Orthorhombic ScGaTa2O8 from first principles

ScGaTa2O8 was built from ScAlTa2O8 (Imm2; itself made from AlTaO4 by substitution) by replacing Al by Ga.

How was it computed?
Structure relaxed by PBE in the program VASP. Relaxed separately: the machine-learned potential SevenNet-0.

Computing times, on virtual CPUs of a shared server
Method | k-points | One run
PBE (VASP) | 6×6×6 | 2.3 min on 2 CPUs
SevenNet-0 | n/a | under 1 s on 1 CPU
One run is the wall time to compute the 12-atom cell from scratch, at fixed geometry with those k-points, plus any analysis of its bands, orbitals and charges, which differs between methods.

What does the calculation predict?
Property | PBE | SevenNet-0
Band gap (eV) | 2.38 | n/a
Formation energy (eV/atom) | −2.777 | n/a
Volume per atom (Å³) | 11.72 | 11.71
Bulk modulus (GPa) | n/a | 190
Harmonic-mean electron mass (m_e) | 0.635 | n/a
Harmonic-mean hole mass (m_e) | 2.19 | n/a

In PBE the gap is direct; the valence edge is mainly O p; the conduction edge is mainly Ta d and Ga s.

What is known of its stability?
At 0 K, SevenNet-0 finds no imaginary vibration at the zone centre.

Where are the atoms?
data_ScGaTa2O8
_symmetry_space_group_name_H-M 'Imm2'
_symmetry_Int_Tables_number 44
_cell_length_a 6.686
_cell_length_b 6.753
_cell_length_c 6.229
_cell_angle_alpha 90
_cell_angle_beta 90
_cell_angle_gamma 90
loop_
_atom_site_label
_atom_site_fract_x
_atom_site_fract_y
_atom_site_fract_z
O1 0.3019 0 0.2383
O2 0.2988 0 0.7664
O3 0 0.1952 0.4976
O4 0 0.192 0.0082
Ga1 0 0 0.7503
Sc1 0.5 0 0.499
Ta1 0 0 0.2388
Ta2 0 0.5 0.4908

Sc has 6 O at 2.08 to 2.14 Å; Ta has 6 O at 1.94 to 2.08 Å; Ga has 6 O at 2.00 to 2.06 Å.